Relaxed structures: Ag9Al5Ga

In Ag9Al5Ga, every Ga atom was replaced by Si, Zn, Cd or In. Each began in the structure of Ag9Al5Ga, and the atoms and the lattice relaxed within its symmetry.

Ag9Al5Ga (R3), unstable to distortion according to a learned potential, relaxed in r2SCAN:
{"group": "R3", "cell": {"a": 7.608, "c": 16.138}, "sites": [["Ag", "3a", 0, 0, 0.2143], ["Ag", "3a", 0, 0, 0.5471], ["Ag", "3a", 0, 0, 0.8812], ["Ag", "9b", 0.0005, 0.667, 0.6657], ["Ag", "9b", 0.0048, 0.3334, 0.453], ["Al", "3a", 0, 0, 0.3824], ["Al", "3a", 0, 0, 0.7167], ["Al", "9b", 0.0011, 0.3334, 0.2836], ["Ga", "3a", 0, 0, 0.0516]]}

Ag9Al5Ga (R3), unstable to distortion according to a learned potential, relaxed in PBEsol:
{"group": "R3", "cell": {"a": 7.546, "c": 16.035}, "sites": [["Ag", "3a", 0, 0, 0.2159], ["Ag", "3a", 0, 0, 0.5485], ["Ag", "3a", 0, 0, 0.8825], ["Ag", "9b", 0.0005, 0.667, 0.6661], ["Ag", "9b", 0.0037, 0.3333, 0.4513], ["Al", "3a", 0, 0, 0.3846], ["Al", "3a", 0, 0, 0.7188], ["Al", "9b", 0.0011, 0.3335, 0.2813], ["Ga", "3a", 0, 0, 0.0536]]}

Ag9Al5Ga (R3), unstable to distortion according to a learned potential, relaxed in r2SCAN+rVV10:
{"group": "R3", "cell": {"a": 7.572, "c": 16.063}, "sites": [["Ag", "3a", 0, 0, 0.2146], ["Ag", "3a", 0, 0, 0.5477], ["Ag", "3a", 0, 0, 0.8805], ["Ag", "9b", 0.0006, 0.667, 0.9992], ["Ag", "9b", 0.0042, 0.3334, 0.7861], ["Al", "3a", 0, 0, 0.0504], ["Al", "3a", 0, 0, 0.7161], ["Al", "9b", 0.0012, 0.3334, 0.6165], ["Ga", "3a", 0, 0, 0.3851]]}

Ag9Al5Ga (R3), unstable to distortion according to a learned potential, relaxed in HSE06:
{"group": "R3", "cell": {"a": 7.656, "c": 16.25}, "sites": [["Ag", "3a", 0, 0, 0.2141], ["Ag", "3a", 0, 0, 0.5474], ["Ag", "3a", 0, 0, 0.8804], ["Ag", "9b", 0.0005, 0.6669, 0.6658], ["Ag", "9b", 0.0043, 0.3334, 0.7865], ["Al", "3a", 0, 0, 0.0497], ["Al", "3a", 0, 0, 0.7155], ["Al", "9b", 0.0005, 0.3334, 0.6173], ["Ga", "3a", 0, 0, 0.3842]]}

Ag9Al5Si (R3), unstable to distortion according to a learned potential, relaxed in PBEsol:
{"group": "R3", "cell": {"a": 7.512, "c": 16.025}, "sites": [["Ag", "3a", 0, 0, 0.2118], ["Ag", "3a", 0, 0, 0.5473], ["Ag", "3a", 0, 0, 0.8833], ["Ag", "9b", 0.0027, 0.3337, 0.4501], ["Ag", "9b", 0.0066, 0.6675, 0.6718], ["Al", "3a", 0, 0, 0.3833], ["Al", "3a", 0, 0, 0.7191], ["Al", "9b", 0.0002, 0.3399, 0.946], ["Si", "3a", 0, 0, 0.0516]]}

Ag9Al5Si (R3), unstable to distortion according to a learned potential, relaxed in r2SCAN+rVV10:
{"group": "R3", "cell": {"a": 7.543, "c": 16.04}, "sites": [["Ag", "3a", 0, 0, 0.2101], ["Ag", "3a", 0, 0, 0.5461], ["Ag", "3a", 0, 0, 0.8816], ["Ag", "9b", 0.0051, 0.3337, 0.4516], ["Ag", "9b", 0.0064, 0.6674, 0.6723], ["Al", "3a", 0, 0, 0.3809], ["Al", "3a", 0, 0, 0.7169], ["Al", "9b", 0.0003, 0.3397, 0.9479], ["Si", "3a", 0, 0, 0.0491]]}

Ag9Al5Si (R3), unstable to distortion according to a learned potential, relaxed in HSE06:
{"group": "R3", "cell": {"a": 7.619, "c": 16.208}, "sites": [["Ag", "3a", 0, 0, 0.2144], ["Ag", "3a", 0, 0, 0.5424], ["Ag", "3a", 0, 0, 0.8791], ["Ag", "9b", 0.0056, 0.3336, 0.7852], ["Ag", "9b", 0.0061, 0.6673, 0.0066], ["Al", "3a", 0, 0, 0.0495], ["Al", "3a", 0, 0, 0.7135], ["Al", "9b", 0.0002, 0.3395, 0.2817], ["Si", "3a", 0, 0, 0.3808]]}

Ag9Al5Zn (R3), unstable to distortion according to a learned potential, relaxed in PBEsol:
{"group": "R3", "cell": {"a": 7.547, "c": 15.931}, "sites": [["Ag", "3a", 0, 0, 0.2163], ["Ag", "3a", 0, 0, 0.5489], ["Ag", "3a", 0, 0, 0.8825], ["Ag", "9b", 0.0001, 0.3325, 0.4505], ["Ag", "9b", 0.0007, 0.6671, 0.0005], ["Al", "3a", 0, 0, 0.0527], ["Al", "3a", 0, 0, 0.7188], ["Al", "9b", 0.0001, 0.3329, 0.6143], ["Zn", "3a", 0, 0, 0.385]]}

Ag9Al5Zn (R3), unstable to distortion according to a learned potential, relaxed in r2SCAN+rVV10:
{"group": "R3", "cell": {"a": 7.565, "c": 15.99}, "sites": [["Ag", "3a", 0, 0, 0.2151], ["Ag", "3a", 0, 0, 0.5475], ["Ag", "3a", 0, 0, 0.8807], ["Ag", "9b", 0.0009, 0.3338, 0.1186], ["Ag", "9b", 0.0016, 0.6671, 0.0005], ["Al", "3a", 0, 0, 0.0503], ["Al", "3a", 0, 0, 0.7167], ["Al", "9b", 0.0003, 0.3348, 0.2829], ["Zn", "3a", 0, 0, 0.3834]]}

Ag9Al5Zn (R3), unstable to distortion according to a learned potential, relaxed in HSE06:
{"group": "R3", "cell": {"a": 7.656, "c": 16.186}, "sites": [["Ag", "3a", 0, 0, 0.2143], ["Ag", "3a", 0, 0, 0.5482], ["Ag", "3a", 0, 0, 0.8807], ["Ag", "9b", 0.0003, 0.6669, 0.9995], ["Ag", "9b", 0.0008, 0.3339, 0.7859], ["Al", "3a", 0, 0, 0.0494], ["Al", "3a", 0, 0, 0.7166], ["Al", "9b", 0.0002, 0.334, 0.2839], ["Zn", "3a", 0, 0, 0.3828]]}

Ag9Al5Cd (R3), unstable to distortion according to a learned potential, relaxed in PBEsol:
{"group": "R3", "cell": {"a": 7.621, "c": 16.099}, "sites": [["Ag", "3a", 0, 0, 0.2237], ["Ag", "3a", 0, 0, 0.5504], ["Ag", "3a", 0, 0, 0.8814], ["Ag", "9b", 0.0073, 0.6738, 0.3257], ["Ag", "9b", 0.0152, 0.3339, 0.4527], ["Al", "3a", 0, 0, 0.388], ["Al", "3a", 0, 0, 0.7183], ["Al", "9b", 0.0036, 0.3364, 0.6155], ["Cd", "3a", 0, 0, 0.0567]]}

Ag9Al5Cd (R3), unstable to distortion according to a learned potential, relaxed in r2SCAN+rVV10:
{"group": "R3", "cell": {"a": 7.639, "c": 16.167}, "sites": [["Ag", "3a", 0, 0, 0.2142], ["Ag", "3a", 0, 0, 0.5557], ["Ag", "3a", 0, 0, 0.8822], ["Ag", "9b", 0.0057, 0.6722, 0.6575], ["Ag", "9b", 0.0154, 0.3345, 0.7877], ["Al", "3a", 0, 0, 0.0498], ["Al", "3a", 0, 0, 0.7195], ["Al", "9b", 0.0018, 0.3346, 0.9512], ["Cd", "3a", 0, 0, 0.3893]]}

Ag9Al5Cd (R3), unstable to distortion according to a learned potential, relaxed in HSE06:
{"group": "R3", "cell": {"a": 7.729, "c": 16.357}, "sites": [["Ag", "3a", 0, 0, 0.2226], ["Ag", "3a", 0, 0, 0.5487], ["Ag", "3a", 0, 0, 0.88], ["Ag", "9b", 0.0064, 0.6729, 0.3236], ["Ag", "9b", 0.0152, 0.3344, 0.455], ["Al", "3a", 0, 0, 0.3859], ["Al", "3a", 0, 0, 0.7155], ["Al", "9b", 0.0022, 0.3349, 0.6188], ["Cd", "3a", 0, 0, 0.0548]]}

Ag9Al5In (R3), unstable to distortion according to a learned potential, relaxed in PBEsol:
{"group": "R3", "cell": {"a": 7.619, "c": 16.217}, "sites": [["Ag", "3a", 0, 0, 0.2152], ["Ag", "3a", 0, 0, 0.5579], ["Ag", "3a", 0, 0, 0.8834], ["Ag", "9b", 0.0067, 0.6732, 0.6559], ["Ag", "9b", 0.0205, 0.3343, 0.7873], ["Al", "3a", 0, 0, 0.0514], ["Al", "3a", 0, 0, 0.7208], ["Al", "9b", 0.0031, 0.3352, 0.9497], ["In", "3a", 0, 0, 0.3925]]}

Ag9Al5In (R3), unstable to distortion according to a learned potential, relaxed in r2SCAN+rVV10:
{"group": "R3", "cell": {"a": 7.647, "c": 16.245}, "sites": [["Ag", "3a", 0, 0, 0.223], ["Ag", "3a", 0, 0, 0.549], ["Ag", "3a", 0, 0, 0.881], ["Ag", "9b", 0.0059, 0.6723, 0.321], ["Ag", "9b", 0.0197, 0.3342, 0.4557], ["Al", "3a", 0, 0, 0.3859], ["Al", "3a", 0, 0, 0.7167], ["Al", "9b", 0.002, 0.3344, 0.6189], ["In", "3a", 0, 0, 0.0579]]}

Ag9Al5In (R3), unstable to distortion according to a learned potential, relaxed in HSE06:
{"group": "R3", "cell": {"a": 7.732, "c": 16.427}, "sites": [["Ag", "3a", 0, 0, 0.2137], ["Ag", "3a", 0, 0, 0.5559], ["Ag", "3a", 0, 0, 0.882], ["Ag", "9b", 0.0064, 0.6729, 0.6544], ["Ag", "9b", 0.0184, 0.3341, 0.7895], ["Al", "3a", 0, 0, 0.0492], ["Al", "3a", 0, 0, 0.7184], ["Al", "9b", 0.0022, 0.3345, 0.953], ["In", "3a", 0, 0, 0.3899]]}
